Tetragonal V4Mo3Ni from first principles

This crystal was modelled from V4Mo3Co (P4/mmm) by replacing Co by Ni.

The geometry is from r2SCAN (VASP, 500 eV cutoff) under symmetry constraints. Single-point runs followed with optB86b-vdW+SOC (VASP). Values from PBEsol (VASP) and the machine-learned potential PET-OMat-S follow a separate relaxation.

Computing times, on virtual CPUs of a shared Intel Xeon server
Method | k-points | One run
r2SCAN (VASP) | 13×13×3 | 5.1 min on 16 CPUs
PBEsol (VASP) | 13×13×3 | 4.3 min on 4 CPUs
optB86b-vdW+SOC (VASP) | 13×13×3 | 4.4 min on 16 CPUs
TPSS (VASP) | 13×13×3 | 8.9 min on 16 CPUs
PET-OMat-S | n/a | under 1 s on 1 CPU
One run is the wall time to compute the 8-atom cell from scratch, at fixed geometry with those k-points, plus any analysis of its bands, orbitals and charges, which differs between methods.

r2SCAN tends to overstate a metal's moments. Optical values are for the mean permittivity over polarisations, from direct transitions, broadened by 0.1 eV or more, and lack excitons, local fields and phonons. They have a k-mesh of their own (20×20×4), which can leave them a few per cent off. Free electrons have Gaussian fillings of 0.2 eV here, and an assumed damping of 0.1 eV. In tests on known metals, the reflectance of orange or red light was typically 5 points off, but up to 30 in coloured ones such as copper and gold. In tests on known crystals, the index and extinction at 193 nm were typically 0.1 off, and at times 0.6. The spins were started parallel, and another order may lie lower.

The crystal is tetragonal (P4/mmm). Its primitive cell in POSCAR format:
V4Mo3Ni
1.0
3.0556 0 0
0 3.0556 0
0 0 11.8765
V Ni Mo
4 1 3
Direct
0 0 0.1297
0 0 0.8703
0 0 0.3822
0 0 0.6178
0.5 0.5 0.5
0.5 0.5 0
0.5 0.5 0.2587
0.5 0.5 0.7413

Property | Method and value
Formation energy (eV/atom) | r2SCAN gives −0.097, PBEsol gives −0.089, PET-OMat-S gives −0.087
Spin moment per atom (μB) | r2SCAN gives 0.20, PBEsol gives 0.06, optB86b-vdW+SOC gives 0.08
Volume per atom (Å³) | r2SCAN gives 13.86, PBEsol gives 13.53, PET-OMat-S gives 13.97
Reflectance at 589 nm (%) | r2SCAN gives 60.8, PBEsol gives 61.8
Refractive index at 589 nm | r2SCAN gives 3.49, PBEsol gives 3.53
Extinction coefficient at 193 nm | r2SCAN gives 2.78, PBEsol gives 2.69
Bulk modulus (GPa) | PET-OMat-S gives 206

It has no band gap in r2SCAN, and the states at the Fermi level are mainly V d and Mo d.

At 0 K, PET-OMat-S finds it unstable, with imaginary vibration in a supercell of 32 atoms (down to 72i cm⁻¹).